Crystal record: TaMo2SiC4 (P3m1)

This crystal was modelled from TiMo2SiC4 (P3m1; itself made from SiC by substitution) by replacing Ti by Ta.

The geometry is from r2SCAN (our DFT code, 500 eV cutoff) under symmetry constraints. Values from PBEsol (our DFT code) follow a separate relaxation.

Computing times, on virtual CPUs of a shared AMD EPYC server
Method | k-points | One run
r2SCAN (our DFT code) | 13×13×4 | 60 s on 1 CPU
PBEsol (our DFT code) | 13×13×4 | 40 s on 1 CPU
r2SCAN+SOC (our DFT code) | 13×13×4 | 2.5 min on 1 CPU
MN15-L (VASP) | 13×13×4 | not given
HSE06 (our DFT code) | 11×11×3 | 48 s on 4 CPUs
One run is the wall time to compute the 8-atom cell from scratch, at fixed geometry with those k-points, plus any analysis of its bands, orbitals and charges, which differs between methods.

The formation energy's elemental references include diamond-cubic C. The resistivity is only the part that phonons cause in a perfect, ordered crystal, by the Boltzmann equation with harmonic phonons and no thermal expansion. In tests, half of 74 compounds measured 1.1 to 2 times r2SCAN's value, or 1.2 to 2.1 times PBEsol's, in part from their defects. A quarter measured more, carbides often several times as much, and a few about a third less than was computed. Spin-orbit coupling is left out, and can matter with Ta: in tests with Ta, W, Re, Ir and Pt, leaving it out put the resistivity 4 to 36% low. The mean over directions is the inverse of the mean conductivity, and is near a polycrystal's value.

The crystal is trigonal, P3m1 (No. 156), with a = 3.375 Å, c = 10.154 Å. Its sites are C 1a (0, 0, 0.7392), 1c (2/3, 1/3, 0.2254), 1b (1/3, 2/3, 0.4921), 1b (1/3, 2/3, 0.0077); Si 1b (1/3, 2/3, 0.6818); Ta 1a (0, 0, 0.9487); Mo 1c (2/3, 1/3, 0.4290), 1b (1/3, 2/3, 0.2282).

At 0 K, r2SCAN finds no imaginary vibration in a supercell of 400 atoms, though the machine-learned potential SevenNet-l3i5 finds it unstable against strain. In r2SCAN it is unstable against its elements.

Property | r2SCAN | PBEsol
Formation energy (eV/atom) | 0.136 | 0.230
Volume per atom (Å³) | 12.52 | 12.31
Resistivity from phonons at 300 K (mean over directions), in μΩ cm | 49.0 | 43.5
Bulk modulus (GPa) | n/a | 219

It has no band gap in r2SCAN. It has none in HSE06 either.